Relaxed structures: InGa3Al4Se8

In InGa3Al4Se8, every Al atom was replaced by B or Tl. Each began in the structure of InGa3Al4Se8, and the atoms and the lattice relaxed within its symmetry.

InGa3Al4Se8 (P3m1), relaxed in rev-vdW-DF2 (VASP):
{"group": "P3m1", "cell": {"a": 3.804, "c": 32.642}, "sites": [["Al", "1a", 0, 0, 0.0396], ["Al", "1a", 0, 0, 0.5451], ["Al", "1b", "1/3", "2/3", 0.286], ["Al", "1c", "2/3", "1/3", 0.715], ["Ga", "1a", 0, 0, 0.963], ["Ga", "1b", "1/3", "2/3", 0.2094], ["Ga", "1c", "2/3", "1/3", 0.7915], ["In", "1a", 0, 0, 0.4633], ["Se", "1a", 0, 0, 0.1731], ["Se", "1a", 0, 0, 0.3208], ["Se", "1a", 0, 0, 0.6798], ["Se", "1a", 0, 0, 0.8277], ["Se", "1b", "1/3", "2/3", 0.4194], ["Se", "1b", "1/3", "2/3", 0.5802], ["Se", "1c", "2/3", "1/3", 0.0744], ["Se", "1c", "2/3", "1/3", 0.9266]]}

InGa3B4Se8 (P3m1), relaxed in rev-vdW-DF2 (VASP):
{"group": "P3m1", "cell": {"a": 3.512, "c": 30.841}, "sites": [["B", "1a", 0, 0, 0.0387], ["B", "1a", 0, 0, 0.5465], ["B", "1b", "1/3", "2/3", 0.2861], ["B", "1c", "2/3", "1/3", 0.712], ["Ga", "1a", 0, 0, 0.9713], ["Ga", "1b", "1/3", "2/3", 0.2187], ["Ga", "1c", "2/3", "1/3", 0.7795], ["In", "1a", 0, 0, 0.4728], ["Se", "1a", 0, 0, 0.1765], ["Se", "1a", 0, 0, 0.315], ["Se", "1a", 0, 0, 0.683], ["Se", "1a", 0, 0, 0.8214], ["Se", "1b", "1/3", "2/3", 0.4215], ["Se", "1b", "1/3", "2/3", 0.5754], ["Se", "1c", "2/3", "1/3", 0.0676], ["Se", "1c", "2/3", "1/3", 0.929]]}

InGa3B4Se8 (P3m1), relaxed in r2SCAN+D3(BJ) (VASP):
{"group": "P3m1", "cell": {"a": 3.495, "c": 30.944}, "sites": [["B", "1a", 0, 0, 0.038], ["B", "1a", 0, 0, 0.5459], ["B", "1b", "1/3", "2/3", 0.2857], ["B", "1c", "2/3", "1/3", 0.7128], ["Ga", "1a", 0, 0, 0.9711], ["Ga", "1b", "1/3", "2/3", 0.2188], ["Ga", "1c", "2/3", "1/3", 0.7799], ["In", "1a", 0, 0, 0.4727], ["Se", "1a", 0, 0, 0.1776], ["Se", "1a", 0, 0, 0.3141], ["Se", "1a", 0, 0, 0.6843], ["Se", "1a", 0, 0, 0.8208], ["Se", "1b", "1/3", "2/3", 0.4225], ["Se", "1b", "1/3", "2/3", 0.5744], ["Se", "1c", "2/3", "1/3", 0.0665], ["Se", "1c", "2/3", "1/3", 0.9299]]}

InGa3Tl4Se8 (P3m1), relaxed in rev-vdW-DF2 (VASP):
{"group": "P3m1", "cell": {"a": 4.005, "c": 32.936}, "sites": [["Ga", "1a", 0, 0, 0.958], ["Ga", "1b", "1/3", "2/3", 0.2037], ["Ga", "1c", "2/3", "1/3", 0.7971], ["In", "1a", 0, 0, 0.458], ["Se", "1a", 0, 0, 0.171], ["Se", "1a", 0, 0, 0.3277], ["Se", "1a", 0, 0, 0.6735], ["Se", "1a", 0, 0, 0.8302], ["Se", "1b", "1/3", "2/3", 0.4183], ["Se", "1b", "1/3", "2/3", 0.5871], ["Se", "1c", "2/3", "1/3", 0.082], ["Se", "1c", "2/3", "1/3", 0.9253], ["Tl", "1a", 0, 0, 0.0386], ["Tl", "1a", 0, 0, 0.5436], ["Tl", "1b", "1/3", "2/3", 0.2843], ["Tl", "1c", "2/3", "1/3", 0.7165]]}

InGa3Tl4Se8 (P3m1), held on the lattice of InGa3Al4Se8, relaxed in HSE06+D3 (VASP):
{"group": "P3m1", "cell": {"a": 3.778, "c": 33.451}, "sites": [["Ga", "1a", 0, 0, 0.959], ["Ga", "1b", "1/3", "2/3", 0.2055], ["Ga", "1c", "2/3", "1/3", 0.7961], ["In", "1a", 0, 0, 0.4595], ["Se", "1a", 0, 0, 0.1717], ["Se", "1a", 0, 0, 0.3274], ["Se", "1a", 0, 0, 0.6745], ["Se", "1a", 0, 0, 0.8303], ["Se", "1b", "1/3", "2/3", 0.4184], ["Se", "1b", "1/3", "2/3", 0.5863], ["Se", "1c", "2/3", "1/3", 0.0809], ["Se", "1c", "2/3", "1/3", 0.9252], ["Tl", "1a", 0, 0, 0.0366], ["Tl", "1a", 0, 0, 0.5419], ["Tl", "1b", "1/3", "2/3", 0.2831], ["Tl", "1c", "2/3", "1/3", 0.7185]]}

InGa3Tl4Se8 (P3m1), held on the lattice of InGa3Al4Se8, relaxed in rev-vdW-DF2 (VASP):
{"group": "P3m1", "cell": {"a": 3.804, "c": 32.643}, "sites": [["Ga", "1a", 0, 0, 0.9578], ["Ga", "1b", "1/3", "2/3", 0.2037], ["Ga", "1c", "2/3", "1/3", 0.7976], ["In", "1a", 0, 0, 0.4582], ["Se", "1a", 0, 0, 0.1684], ["Se", "1a", 0, 0, 0.3304], ["Se", "1a", 0, 0, 0.6713], ["Se", "1a", 0, 0, 0.8334], ["Se", "1b", "1/3", "2/3", 0.4151], ["Se", "1b", "1/3", "2/3", 0.5902], ["Se", "1c", "2/3", "1/3", 0.0845], ["Se", "1c", "2/3", "1/3", 0.9225], ["Tl", "1a", 0, 0, 0.0376], ["Tl", "1a", 0, 0, 0.5431], ["Tl", "1b", "1/3", "2/3", 0.2835], ["Tl", "1c", "2/3", "1/3", 0.7177]]}

InGa3Tl4Se8 (P3m1), held on the lattice of InGa3Al4Se8, relaxed in r2SCAN+D3(BJ) (VASP):
{"group": "P3m1", "cell": {"a": 3.776, "c": 32.708}, "sites": [["Ga", "1a", 0, 0, 0.9579], ["Ga", "1b", "1/3", "2/3", 0.2042], ["Ga", "1c", "2/3", "1/3", 0.7977], ["In", "1a", 0, 0, 0.4586], ["Se", "1a", 0, 0, 0.1698], ["Se", "1a", 0, 0, 0.3289], ["Se", "1a", 0, 0, 0.6735], ["Se", "1a", 0, 0, 0.8326], ["Se", "1b", "1/3", "2/3", 0.4164], ["Se", "1b", "1/3", "2/3", 0.5885], ["Se", "1c", "2/3", "1/3", 0.0826], ["Se", "1c", "2/3", "1/3", 0.9235], ["Tl", "1a", 0, 0, 0.0367], ["Tl", "1a", 0, 0, 0.5425], ["Tl", "1b", "1/3", "2/3", 0.283], ["Tl", "1c", "2/3", "1/3", 0.7189]]}
